Relaxed structures: Sc2TiVO6

One point defect at a time was put into Sc2TiVO6: Sc vacancy (site 2 of 2); V vacancy. The perfect cell has 40 atoms. Its lattice was held, and the atoms relaxed.

Sc2TiVO6 (R3), spin-polarized, not the ground state, relaxed in r2SCAN+D3(BJ)-ATM:
{"group": "R3", "cell": {"a": 5.198, "c": 13.961}, "sites": [["O", "9b", 0.0396, 0.3434, 0.27], ["O", "9b", 0.0453, 0.6785, 0.7732], ["Sc", "3a", 0, 0, 0.4946], ["Sc", "3a", 0, 0, 0.9985], ["Ti", "3a", 0, 0, 0.205], ["V", "3a", 0, 0, 0.7013]]}

A neutral Sc vacancy (site 2 of 2) in Sc2TiVO6 (R3), 40-atom cell, spin-polarized, not the ground state, relaxed in r2SCAN:
{"group": "R3", "cell": {"a": 10.415, "c": 14.005}, "sites": [["O", "9b", 0.0035, 0.1486, 0.1058], ["O", "9b", 0.0067, 0.3155, 0.9371], ["O", "9b", 0.0073, 0.8176, 0.9358], ["O", "9b", 0.0114, 0.6928, 0.44], ["O", "9b", 0.012, 0.2103, 0.4402], ["O", "9b", 0.0177, 0.8497, 0.6131], ["O", "9b", 0.1713, 0.1511, 0.2695], ["O", "9b", 0.173, 0.0224, 0.7699], ["Sc", "3a", 0, 0, 0.9935], ["Sc", "9b", 0.0019, 0.4983, 0.9978], ["Sc", "9b", 0.0072, 0.5032, 0.4929], ["Ti", "3a", 0, 0, 0.2045], ["Ti", "9b", 0.0209, 0.5107, 0.2033], ["V", "3a", 0, 0, 0.6976], ["V", "9b", 0.1661, 0.3336, 0.0363]]}

A neutral Sc vacancy (site 2 of 2) in Sc2TiVO6 (R3), 40-atom cell, spin-polarized, not the ground state, relaxed in PBEsol:
{"group": "R3", "cell": {"a": 10.341, "c": 13.897}, "sites": [["O", "9b", 0.0075, 0.3164, 0.9374], ["O", "9b", 0.0075, 0.8168, 0.9364], ["O", "9b", 0.008, 0.2076, 0.4404], ["O", "9b", 0.009, 0.1529, 0.1037], ["O", "9b", 0.0092, 0.6928, 0.4404], ["O", "9b", 0.0183, 0.8536, 0.6147], ["O", "9b", 0.173, 0.0239, 0.7709], ["O", "9b", 0.174, 0.1497, 0.2706], ["Sc", "3a", 0, 0, 0.9911], ["Sc", "9b", 0.0018, 0.499, 0.9981], ["Sc", "9b", 0.0069, 0.5034, 0.4927], ["Ti", "3a", 0, 0, 0.2029], ["Ti", "9b", 0.0205, 0.5109, 0.2032], ["V", "3a", 0, 0, 0.6977], ["V", "9b", 0.1645, 0.3353, 0.0346]]}

A neutral Sc vacancy (site 2 of 2) in Sc2TiVO6 (R3), 40-atom cell, spin-polarized, not the ground state, relaxed in r2SCAN+D3(BJ)-ATM:
{"group": "R3", "cell": {"a": 10.396, "c": 13.961}, "sites": [["O", "9b", 0.0038, 0.1488, 0.1057], ["O", "9b", 0.0067, 0.3156, 0.9371], ["O", "9b", 0.0072, 0.8175, 0.9359], ["O", "9b", 0.0112, 0.6927, 0.4401], ["O", "9b", 0.0118, 0.2094, 0.4402], ["O", "9b", 0.0177, 0.8498, 0.6133], ["O", "9b", 0.1715, 0.1512, 0.2695], ["O", "9b", 0.1734, 0.023, 0.7703], ["Sc", "3a", 0, 0, 0.9931], ["Sc", "9b", 0.0021, 0.4984, 0.9976], ["Sc", "9b", 0.0071, 0.5032, 0.4927], ["Ti", "3a", 0, 0, 0.2044], ["Ti", "9b", 0.0208, 0.5106, 0.2033], ["V", "3a", 0, 0, 0.6977], ["V", "9b", 0.1663, 0.3337, 0.0363]]}

A neutral V vacancy in Sc2TiVO6 (R3), 40-atom cell, spin-polarized, not the ground state, relaxed in r2SCAN:
{"group": "R3", "cell": {"a": 10.415, "c": 14.005}, "sites": [["O", "9b", 0.0048, 0.6508, 0.1012], ["O", "9b", 0.0076, 0.8194, 0.9375], ["O", "9b", 0.009, 0.3178, 0.9404], ["O", "9b", 0.0091, 0.1845, 0.4381], ["O", "9b", 0.0096, 0.1519, 0.1075], ["O", "9b", 0.0169, 0.8455, 0.5932], ["O", "9b", 0.1608, 0.4698, 0.4436], ["O", "9b", 0.1706, 0.1552, 0.27], ["Sc", "3a", 0, 0, 0.0008], ["Sc", "3a", 0, 0, 0.504], ["Sc", "9b", 0.1668, 0.8325, 0.8266], ["Sc", "9b", 0.1756, 0.8243, 0.3322], ["Ti", "3a", 0, 0, 0.2109], ["Ti", "9b", 0.1646, 0.3387, 0.5388], ["V", "9b", 0.1672, 0.8287, 0.0374]]}

A neutral V vacancy in Sc2TiVO6 (R3), 40-atom cell, spin-polarized, not the ground state, relaxed in PBEsol:
{"group": "R3", "cell": {"a": 10.341, "c": 13.897}, "sites": [["O", "9b", 0.0067, 0.6521, 0.1018], ["O", "9b", 0.0071, 0.184, 0.4378], ["O", "9b", 0.0081, 0.819, 0.9385], ["O", "9b", 0.0095, 0.3177, 0.9406], ["O", "9b", 0.0151, 0.1564, 0.1066], ["O", "9b", 0.0153, 0.8454, 0.5938], ["O", "9b", 0.1624, 0.4713, 0.4431], ["O", "9b", 0.1733, 0.1535, 0.2721], ["Sc", "3a", 0, 0, 0.5042], ["Sc", "3a", 0, 0, 0.9993], ["Sc", "9b", 0.1664, 0.3334, 0.8266], ["Sc", "9b", 0.1742, 0.3498, 0.3323], ["Ti", "3a", 0, 0, 0.2099], ["Ti", "9b", 0.1651, 0.3375, 0.5385], ["V", "9b", 0.1673, 0.8293, 0.0358]]}

A neutral V vacancy in Sc2TiVO6 (R3), 40-atom cell, spin-polarized, not the ground state, relaxed in r2SCAN+D3(BJ)-ATM:
{"group": "R3", "cell": {"a": 10.396, "c": 13.961}, "sites": [["O", "9b", 0.0051, 0.6508, 0.1014], ["O", "9b", 0.0077, 0.8194, 0.9376], ["O", "9b", 0.0092, 0.1847, 0.4382], ["O", "9b", 0.0092, 0.3178, 0.9403], ["O", "9b", 0.0097, 0.152, 0.1076], ["O", "9b", 0.0173, 0.846, 0.5936], ["O", "9b", 0.1615, 0.4706, 0.4434], ["O", "9b", 0.1707, 0.1555, 0.2701], ["Sc", "3a", 0, 0, 0.0004], ["Sc", "3a", 0, 0, 0.5041], ["Sc", "9b", 0.1667, 0.8325, 0.8264], ["Sc", "9b", 0.1756, 0.3513, 0.3319], ["Ti", "3a", 0, 0, 0.2109], ["Ti", "9b", 0.1646, 0.3387, 0.5386], ["V", "9b", 0.1672, 0.8287, 0.0373]]}
